Relaxed structures: FeB4

Films of FeB4 with (010) faces were cut to different thicknesses. Each has the bulk's composition, and bare surfaces. The in-plane lattice was held at the bulk's, and all atoms relaxed.

The (010) surface of FeB4 (Pnnm), 5.3 Å film, spin-polarized, relaxed in PBEsol (VASP):
10
Lattice="4.4701 0 0 0 2.9902 0 0 0 17.6075" pbc="T T F"
B 3.498 1.495 6.485
B 0.61 1.495 6.828
Fe 2.274 0 7.456
B 3.734 1.495 8.206
B 1.059 1.495 8.44
B 3.294 0 9.167
B 1.499 0 9.401
Fe 0.039 1.495 10.152
B 2.845 0 10.78
B 1.263 0 11.123

The (010) surface of FeB4 (Pnnm), 7.9 Å film, spin-polarized, relaxed in PBEsol (VASP):
15
Lattice="4.4701 0 0 0 2.9902 0 0 0 20.2401" pbc="T T F"
B 3.496 1.495 6.466
B 0.617 1.495 6.812
Fe 2.294 0 7.477
B 3.741 1.495 8.181
B 1.078 1.495 8.423
B 3.304 0 9.15
B 1.481 0 9.409
Fe 0 1.495 10.12
B 2.989 0 10.832
B 1.166 0 11.09
B 3.392 1.495 11.817
B 0.729 1.495 12.059
Fe 2.176 0 12.764
B 3.853 1.495 13.428
B 0.974 1.495 13.774

The (010) surface of FeB4 (Pnnm), 10.5 Å film, relaxed in PBEsol (VASP):
20
Lattice="4.4701 0 0 0 2.9902 0 0 0 22.8728" pbc="T T F"
B 3.484 1.495 6.465
B 0.606 1.495 6.82
Fe 2.296 0 7.484
B 3.745 1.495 8.18
B 1.077 1.495 8.425
B 3.31 0 9.138
B 1.476 0 9.404
Fe 4.456 1.495 10.14
B 2.989 0 10.813
B 1.147 0 11.075
B 3.382 1.495 11.798
B 0.754 1.495 12.059
Fe 2.221 0 12.733
B 3.711 1.495 13.469
B 1.075 1.495 13.734
B 3.312 0 14.448
B 1.51 0 14.693
Fe 0.061 1.495 15.389
B 2.841 0 16.053
B 1.249 0 16.408
